Relaxed structures: ZrSnSSe3

In a sheet of ZrSnSSe3, a fraction x of the Se atoms was replaced by Te. Every composition used one cell of 6 atoms with 3 of these sites, and the atoms and the in-plane lattice relaxed.

A sheet of ZrSnSTeSe2, relaxed in LDA (VASP):
6
Lattice="6.7978 0 0 0 3.6689 0 0 0 16.3592" pbc="T T F"
Se 2.118 0 6.624
S 5.709 1.834 6.772
Zr 3.494 1.834 7.893
Sn 6.681 0 8.323
Se 4.374 0 9.677
Te 1.416 1.834 10.017

A sheet of ZrSnSTe2Se, relaxed in LDA (VASP):
6
Lattice="6.7674 0 0 0 3.7359 0 0 0 16.4295" pbc="T T F"
Te 2.08 0 6.304
S 5.66 1.868 6.968
Zr 3.424 1.868 7.958
Sn 0.005 0 8.463
Se 1.422 1.868 9.812
Te 4.327 0 10.015

A sheet of ZrSnSTe3, relaxed in LDA (VASP):
6
Lattice="6.9341 0 0 0 3.8274 0 0 0 16.4998" pbc="T T F"
Te 2.101 0 6.4
S 5.784 1.914 6.972
Zr 3.552 1.914 7.912
Sn 6.903 0 8.452
Te 4.399 0 9.958
Te 1.531 1.914 10.043
